Relaxed structures: Ge7C

One point defect at a time was put into Ge7C: Ge vacancy (next to 4 Ge); Cu interstitial. The perfect cell has 32 atoms. Its lattice was held, and the atoms relaxed.

A neutral Ge vacancy (next to 4 Ge) in Ge7C (P-43m), 32-atom cell, relaxed in PBEsol (GPAW):
{"group": "I-42m", "cell": {"a": 10.827, "c": 10.827}, "sites": [["C", "8i", 0.2487, 0.2487, 0.006], ["Ge", "2b", 0, 0, 0.5], ["Ge", "4c", 0, 0.5, 0], ["Ge", "8i", 0.1214, 0.1214, 0.9235], ["Ge", "8i", 0.1406, 0.1406, 0.3887], ["Ge", "16j", 0.0023, 0.2399, 0.7573], ["Ge", "16j", 0.1382, 0.3593, 0.6174]]}

A neutral Cu interstitial in Ge7C (P-43m), 32-atom cell, relaxed in PBEsol (GPAW):
{"group": "I-43m", "cell": {"a": 10.827}, "sites": [["C", "8c", 0.2413, 0.2413, 0.2413], ["Cu", "2a", 0, 0, 0], ["Ge", "8c", 0.1492, 0.1492, 0.8508], ["Ge", "12d", 0, 0.25, 0.5], ["Ge", "12e", 0, 0, 0.2382], ["Ge", "24g", 0.1337, 0.1337, 0.3582]]}

A neutral Cu interstitial in Ge7C (P-43m), 32-atom cell, relaxed in PBE (VASP):
{"group": "I-43m", "cell": {"a": 11.002}, "sites": [["C", "8c", 0.242, 0.242, 0.242], ["Cu", "2a", 0, 0, 0], ["Ge", "8c", 0.1486, 0.1486, 0.8514], ["Ge", "12d", 0, 0.25, 0.5], ["Ge", "12e", 0, 0, 0.2389], ["Ge", "24g", 0.134, 0.134, 0.3583]]}
